CaPb2Sn3O9 (P4mm)

This crystal was derived from CaPb2Ti3O9 (P4mm; itself made from PbTiO3 by substitution) by replacing Ti by Sn.

VASP relaxed the cell in PBEsol, with PBE PAW potentials (O, Ca_sv, Sn_d, Pb_d), a 520 eV cutoff, Gaussian smearing of 0.02 eV. That geometry also served for the hybrid HSE06 (VASP). A copy was also relaxed with the machine-learned potential MACE-MPA-0+D3(BJ).

Computing times, on virtual CPUs of a shared server
Method | k-points | One run
PBEsol (VASP) | 6×6×2 | 2.5 min on 2 CPUs
HSE06 (VASP) | 4×4×1 | 9.4 min on 6 CPUs
MACE-MPA-0+D3(BJ) | n/a | 1 s on 1 CPU
One run is the wall time to compute the 15-atom cell from scratch, at fixed geometry with those k-points, plus any analysis of its bands, orbitals and charges, which differs between methods.

A machine-learned potential finds that this structure, once disturbed, distorts and gains at least 27 meV per atom. The HSE06 k-mesh misses a band edge, which was reached by a step of 0.09 eV along the PBEsol bands. Spin-orbit coupling is left out of the properties listed below, though the crystal holds Pb.

Tetragonal, P4mm (No. 99), with a = 4.057 Å, c = 12.390 Å
O 2c (0, 1/2, 0.1668), 1b (1/2, 1/2, 0.3448), 2c (0, 1/2, 0.4926), 1b (1/2, 1/2, 0.6784), 2c (0, 1/2, 0.8307), 1b (1/2, 1/2, 0.0129)
Ca 1a (0, 0, 0.3825)
Sn 1b (1/2, 1/2, 0.1847), 1b (1/2, 1/2, 0.5157), 1b (1/2, 1/2, 0.8504)
Pb 1a (0, 0, 0.0378), 1a (0, 0, 0.7026)

At 0 K, MACE-MPA-0+D3(BJ) finds it unstable, with imaginary vibration at the zone centre (down to 66i cm⁻¹).

Property | Method and value
Band gap (eV) | PBEsol gives 1.26, HSE06 gives 2.76
Formation energy (eV/atom) | PBEsol gives −1.723, MACE-MPA-0+D3(BJ) gives −1.876
Volume per atom (Å³) | PBEsol gives 13.59, MACE-MPA-0+D3(BJ) gives 13.74
Harmonic-mean electron mass (m_e) | PBEsol gives 0.252

In PBEsol the gap is indirect; the valence edge is mainly O p; the conduction edge is mainly Sn s. mBJ in the program VASP has no result, as it failed a test of convergence.